Relaxed structures: Au7Cu2

Films of Au7Cu2 with (10-10) faces were cut to different thicknesses. Each has the bulk's composition, and bare surfaces. The in-plane lattice was held at the bulk's, and all atoms relaxed.

Au7Cu2 (P-62m), relaxed in PBEsol:
{"group": "P-62m", "cell": {"a": 7.681, "c": 2.814}, "sites": [["Au", "1b", 0, 0, 0.5], ["Au", "3f", 0, 0.6847, 0], ["Au", "3g", 0, 0.3684, 0.5], ["Cu", "2c", "1/3", "2/3", 0]]}

Au7Cu2 (P-62m), relaxed in r2SCAN+D3(BJ):
{"group": "P-62m", "cell": {"a": 7.702, "c": 2.825}, "sites": [["Au", "1b", 0, 0, 0.5], ["Au", "3f", 0, 0.6842, 0], ["Au", "3g", 0, 0.3688, 0.5], ["Cu", "2c", "1/3", "2/3", 0]]}

The (10-10) surface of Au7Cu2 (P-62m), 6.7 Å film, relaxed in r2SCAN:
9
Lattice="7.7515 0 0 0 2.8416 0 0 0 17.9012" pbc="T T F"
Au 5.456 1.421 6.518
Au 2.605 0 6.752
Cu 7.74 0 6.825
Au 6.243 0 8.951
Au 0.999 1.421 8.951
Au 3.791 1.421 8.951
Au 2.605 0 11.149
Cu 7.74 0 11.076
Au 5.456 1.421 11.383

The (10-10) surface of Au7Cu2 (P-62m), 6.7 Å film, relaxed in PBEsol:
9
Lattice="7.6812 0 0 0 2.8145 0 0 0 17.9012" pbc="T T F"
Au 5.357 1.407 6.559
Au 2.609 0 6.777
Cu 7.668 0 6.833
Au 6.204 0 8.951
Au 1.007 1.407 8.951
Au 3.767 1.407 8.951
Au 2.609 0 11.124
Cu 7.668 0 11.068
Au 5.357 1.407 11.342

The (10-10) surface of Au7Cu2 (P-62m), 6.7 Å film, relaxed in r2SCAN+D3(BJ):
9
Lattice="7.7014 0 0 0 2.8245 0 0 0 17.9012" pbc="T T F"
Au 5.405 1.412 6.516
Au 2.6 0 6.738
Cu 7.692 0 6.822
Au 6.205 0 8.951
Au 0.995 1.412 8.951
Au 3.762 1.412 8.951
Cu 7.692 0 11.079
Au 2.6 0 11.163
Au 5.405 1.412 11.385

The (10-10) surface of Au7Cu2 (P-62m), 13.3 Å film, relaxed in r2SCAN:
18
Lattice="7.7515 0 0 0 2.8416 0 0 0 24.5532" pbc="T T F"
Au 5.513 1.421 6.51
Au 2.577 0 6.68
Cu 7.739 0 6.842
Au 3.825 1.421 8.829
Au 1.009 1.421 8.947
Au 6.282 0 9.045
Au 2.657 0 11.014
Cu 0.014 0 11.19
Au 5.266 1.421 11.412
Au 1.391 1.421 13.141
Cu 3.89 0 13.363
Au 6.533 0 13.54
Au 2.406 0 15.508
Au 4.885 1.421 15.606
Au 7.701 1.421 15.725
Cu 3.863 0 17.712
Au 6.453 0 17.873
Au 1.637 1.421 18.043

The (10-10) surface of Au7Cu2 (P-62m), 13.3 Å film, relaxed in PBEsol:
18
Lattice="7.6812 0 0 0 2.8145 0 0 0 24.5532" pbc="T T F"
Au 5.411 1.407 6.572
Au 2.596 0 6.746
Cu 7.666 0 6.865
Au 3.796 1.407 8.89
Au 1.012 1.407 8.952
Au 6.233 0 9.052
Au 2.624 0 11.031
Cu 0.008 0 11.194
Au 5.221 1.407 11.407
Au 1.38 1.407 13.147
Cu 3.849 0 13.359
Au 6.464 0 13.522
Au 2.392 0 15.501
Au 4.852 1.407 15.601
Au 7.637 1.407 15.664
Cu 3.825 0 17.688
Au 6.436 0 17.808
Au 1.57 1.407 17.981

The (10-10) surface of Au7Cu2 (P-62m), 13.3 Å film, relaxed in r2SCAN+D3(BJ):
18
Lattice="7.7014 0 0 0 2.8245 0 0 0 24.5532" pbc="T T F"
Au 5.46 1.412 6.517
Au 2.582 0 6.679
Cu 7.695 0 6.853
Au 3.798 1.412 8.846
Au 1.005 1.412 8.96
Au 6.242 0 9.05
Au 2.637 0 11.021
Cu 0.007 0 11.195
Au 5.231 1.412 11.412
Au 1.381 1.412 13.142
Cu 3.858 0 13.358
Au 6.487 0 13.532
Au 2.391 0 15.503
Au 4.856 1.412 15.593
Au 7.648 1.412 15.707
Cu 3.844 0 17.701
Au 6.432 0 17.875
Au 1.61 1.412 18.036

The (10-10) surface of Au7Cu2 (P-62m), 20.0 Å film, relaxed in r2SCAN:
27
Lattice="7.7515 0 0 0 2.8416 0 0 0 31.2052" pbc="T T F"
Au 5.515 1.421 6.489
Au 2.561 0 6.671
Cu 7.729 0 6.842
Au 3.827 1.421 8.796
Au 1.005 1.421 8.937
Au 6.279 0 9.041
Au 2.674 0 10.986
Cu 0.036 0 11.169
Au 5.251 1.421 11.395
Au 1.444 1.421 13.125
Cu 3.871 0 13.375
Au 6.527 0 13.481
Au 2.446 0 15.603
Au 4.893 1.421 15.603
Au 7.747 1.421 15.603
Au 6.527 0 17.725
Cu 3.871 0 17.83
Au 1.444 1.421 18.081
Au 5.251 1.421 19.81
Cu 0.036 0 20.036
Au 2.674 0 20.219
Au 6.279 0 22.164
Au 1.005 1.421 22.268
Au 3.827 1.421 22.409
Cu 7.729 0 24.363
Au 2.561 0 24.534
Au 5.515 1.421 24.716

The (10-10) surface of Au7Cu2 (P-62m), 20.0 Å film, relaxed in PBEsol:
27
Lattice="7.6812 0 0 0 2.8145 0 0 0 31.2052" pbc="T T F"
Au 5.411 1.407 6.582
Au 2.593 0 6.765
Cu 7.664 0 6.881
Au 3.805 1.407 8.895
Au 1.016 1.407 8.96
Au 6.238 0 9.066
Au 2.634 0 11.034
Cu 0.022 0 11.198
Au 5.211 1.407 11.415
Au 1.416 1.407 13.156
Cu 3.83 0 13.39
Au 6.46 0 13.502
Au 2.416 0 15.603
Au 4.85 1.407 15.603
Au 7.67 1.407 15.603
Au 6.46 0 17.703
Cu 3.83 0 17.815
Au 1.416 1.407 18.05
Au 5.211 1.407 19.79
Cu 0.022 0 20.007
Au 2.634 0 20.172
Au 6.238 0 22.139
Au 1.016 1.407 22.245
Au 3.805 1.407 22.31
Cu 7.664 0 24.324
Au 2.593 0 24.44
Au 5.411 1.407 24.623

The (10-10) surface of Au7Cu2 (P-62m), 20.0 Å film, relaxed in r2SCAN+D3(BJ):
27
Lattice="7.7014 0 0 0 2.8245 0 0 0 31.2052" pbc="T T F"
Au 5.462 1.412 6.519
Au 2.567 0 6.693
Cu 7.686 0 6.873
Au 3.801 1.412 8.837
Au 1.003 1.412 8.971
Au 6.24 0 9.065
Au 2.654 0 11.015
Cu 0.029 0 11.193
Au 5.218 1.412 11.413
Au 1.431 1.412 13.142
Cu 3.844 0 13.387
Au 6.482 0 13.493
Au 2.429 0 15.603
Au 4.863 1.412 15.603
Au 7.695 1.412 15.603
Au 6.482 0 17.712
Cu 3.844 0 17.818
Au 1.431 1.412 18.063
Au 5.218 1.412 19.792
Cu 0.029 0 20.012
Au 2.654 0 20.19
Au 6.24 0 22.14
Au 1.003 1.412 22.235
Au 3.801 1.412 22.369
Cu 7.686 0 24.332
Au 2.567 0 24.512
Au 5.462 1.412 24.686
